Relaxed structures: InAl3P2Sb2

One point defect at a time was put into InAl3P2Sb2: Al-on-In antisite; Sb-on-In antisite. The perfect cell has 32 atoms. Its lattice was held, and the atoms relaxed.

InAl3P2Sb2 (Cmm2), relaxed in HSE06:
{"group": "Cmm2", "cell": {"a": 8.321, "b": 8.382, "c": 5.928}, "sites": [["Al", "2a", 0, 0, 0.9693], ["Al", "4c", 0.25, 0.25, 0.5266], ["In", "2b", 0, 0.5, 0.9764], ["P", "4e", 0, 0.2404, 0.7408], ["Sb", "4d", 0.2397, 0, 0.2598]]}

A neutral Al-on-In antisite in InAl3P2Sb2 (Cmm2), 32-atom cell, relaxed in HSE06:
{"group": "Fmm2", "cell": {"a": 16.641, "b": 16.764, "c": 11.855}, "sites": [["Al", "4a", 0, 0, 0.2635], ["Al", "8c", 0, 0.2479, 0.2645], ["Al", "8d", 0.2483, 0, 0.2654], ["Al", "16e", 0.1243, 0.1242, 0.9885], ["Al", "16e", 0.1245, 0.1236, 0.4851], ["In", "4a", 0, 0, 0.7617], ["In", "8b", 0.25, 0.25, 0.2618], ["P", "8c", 0, 0.1231, 0.3735], ["P", "8c", 0, 0.131, 0.8794], ["P", "16e", 0.2495, 0.1198, 0.8804], ["Sb", "8d", 0.1238, 0, 0.1264], ["Sb", "8d", 0.1312, 0, 0.6209], ["Sb", "16e", 0.1197, 0.2492, 0.6189]]}

A neutral Al-on-In antisite in InAl3P2Sb2 (Cmm2), 32-atom cell, relaxed in PBEsol:
{"group": "Fmm2", "cell": {"a": 16.605, "b": 16.722, "c": 11.826}, "sites": [["Al", "4a", 0, 0, 0.2636], ["Al", "8c", 0, 0.2479, 0.2653], ["Al", "8d", 0.2482, 0, 0.266], ["Al", "16e", 0.1243, 0.1241, 0.9881], ["Al", "16e", 0.1244, 0.1236, 0.4848], ["In", "4a", 0, 0, 0.7615], ["In", "8b", 0.25, 0.25, 0.2615], ["P", "8c", 0, 0.1231, 0.3736], ["P", "8c", 0, 0.1308, 0.8795], ["P", "16e", 0.2495, 0.12, 0.8804], ["Sb", "8d", 0.1239, 0, 0.1264], ["Sb", "8d", 0.1315, 0, 0.6208], ["Sb", "16e", 0.1194, 0.2492, 0.6189]]}

A neutral Al-on-In antisite in InAl3P2Sb2 (Cmm2), 32-atom cell, relaxed in r2SCAN:
{"group": "Fmm2", "cell": {"a": 16.656, "b": 16.783, "c": 11.869}, "sites": [["Al", "4a", 0, 0, 0.2635], ["Al", "8c", 0, 0.2479, 0.2646], ["Al", "8d", 0.2483, 0, 0.2655], ["Al", "16e", 0.1243, 0.1242, 0.9884], ["Al", "16e", 0.1245, 0.1236, 0.4851], ["In", "4a", 0, 0, 0.7617], ["In", "8b", 0.25, 0.25, 0.2618], ["P", "8c", 0, 0.1231, 0.3735], ["P", "8c", 0, 0.1311, 0.8795], ["P", "16e", 0.2495, 0.1196, 0.8805], ["Sb", "8d", 0.1238, 0, 0.1264], ["Sb", "8d", 0.1312, 0, 0.6208], ["Sb", "16e", 0.1196, 0.2492, 0.6188]]}

A neutral Sb-on-In antisite in InAl3P2Sb2 (Cmm2), 32-atom cell, relaxed in HSE06:
{"group": "Fmm2", "cell": {"a": 16.641, "b": 16.764, "c": 11.855}, "sites": [["Al", "8c", 0, 0.2402, 0.7638], ["Al", "8d", 0.2484, 0, 0.7647], ["Al", "16e", 0.1232, 0.1251, 0.9877], ["Al", "16e", 0.125, 0.128, 0.4831], ["In", "4a", 0, 0, 0.7563], ["In", "8b", 0.25, 0.25, 0.2632], ["P", "8c", 0, 0.1241, 0.8795], ["P", "8c", 0, 0.1476, 0.3805], ["P", "16e", 0.2481, 0.1195, 0.88], ["Sb", "4a", 0, 0, 0.2815], ["Sb", "8d", 0.1274, 0, 0.1238], ["Sb", "8d", 0.1301, 0, 0.6128], ["Sb", "16e", 0.1205, 0.2497, 0.6207]]}

A neutral Sb-on-In antisite in InAl3P2Sb2 (Cmm2), 32-atom cell, relaxed in PBEsol:
{"group": "Fmm2", "cell": {"a": 16.605, "b": 16.722, "c": 11.826}, "sites": [["Al", "8c", 0, 0.2405, 0.764], ["Al", "8d", 0.2484, 0, 0.7652], ["Al", "16e", 0.1233, 0.125, 0.9871], ["Al", "16e", 0.1254, 0.1279, 0.483], ["In", "4a", 0, 0, 0.756], ["In", "8b", 0.25, 0.25, 0.2634], ["P", "8c", 0, 0.1241, 0.8792], ["P", "8c", 0, 0.1472, 0.3818], ["P", "16e", 0.248, 0.1196, 0.88], ["Sb", "4a", 0, 0, 0.2819], ["Sb", "8d", 0.128, 0, 0.1233], ["Sb", "8d", 0.1305, 0, 0.6129], ["Sb", "16e", 0.1204, 0.2499, 0.6206]]}

A neutral Sb-on-In antisite in InAl3P2Sb2 (Cmm2), 32-atom cell, relaxed in r2SCAN:
{"group": "Fmm2", "cell": {"a": 16.656, "b": 16.783, "c": 11.869}, "sites": [["Al", "8c", 0, 0.2409, 0.7639], ["Al", "8d", 0.2485, 0, 0.7647], ["Al", "16e", 0.1234, 0.1251, 0.9871], ["Al", "16e", 0.1252, 0.128, 0.4835], ["In", "4a", 0, 0, 0.7566], ["In", "8b", 0.25, 0.25, 0.2632], ["P", "8c", 0, 0.1246, 0.8793], ["P", "8c", 0, 0.1475, 0.3818], ["P", "16e", 0.2482, 0.1194, 0.88], ["Sb", "4a", 0, 0, 0.2805], ["Sb", "8d", 0.1279, 0, 0.1228], ["Sb", "8d", 0.1302, 0, 0.6131], ["Sb", "16e", 0.1205, 0.2499, 0.6206]]}
